Relaxed structures: HfNCl

Biaxial strain was applied to HfNCl in the (0001) plane. Positive strain is tensile. Indices refer to the conventional cell of the ordered crystal (R-3m). The atoms and the rest of the lattice relaxed, so that the only stress is the imposed one.

HfNCl (R-3m), relaxed in PBE+D3(BJ):
{"group": "R-3m", "cell": {"a": 3.574, "c": 27.669}, "sites": [["Cl", "6c", 0, 0, 0.3876], ["Hf", "6c", 0, 0, 0.1195], ["N", "6c", 0, 0, 0.1977]]}

HfNCl (R-3m), +0.8% biaxial strain in the (0001) plane, relaxed in PBE+D3(BJ):
{"group": "R-3m", "cell": {"a": 3.603, "c": 27.505}, "sites": [["Cl", "6c", 0, 0, 0.3877], ["Hf", "6c", 0, 0, 0.1196], ["N", "6c", 0, 0, 0.1978]]}

HfNCl (R-3m), +1.6% biaxial strain in the (0001) plane, relaxed in PBE+D3(BJ):
{"group": "R-3m", "cell": {"a": 3.631, "c": 27.341}, "sites": [["Cl", "6c", 0, 0, 0.3878], ["Hf", "6c", 0, 0, 0.1198], ["N", "6c", 0, 0, 0.198]]}

HfNCl (R-3m), +2.4% biaxial strain in the (0001) plane, relaxed in PBE+D3(BJ):
{"group": "R-3m", "cell": {"a": 3.66, "c": 27.175}, "sites": [["Cl", "6c", 0, 0, 0.388], ["Hf", "6c", 0, 0, 0.1199], ["N", "6c", 0, 0, 0.1981]]}

HfNCl (R-3m), +2.4% biaxial strain in the (0001) plane, other dimensions held, relaxed in PBE+D3(BJ):
{"group": "R-3m", "cell": {"a": 3.66, "c": 27.669}, "sites": [["Cl", "6c", 0, 0, 0.3897], ["Hf", "6c", 0, 0, 0.1206], ["N", "6c", 0, 0, 0.1975]]}
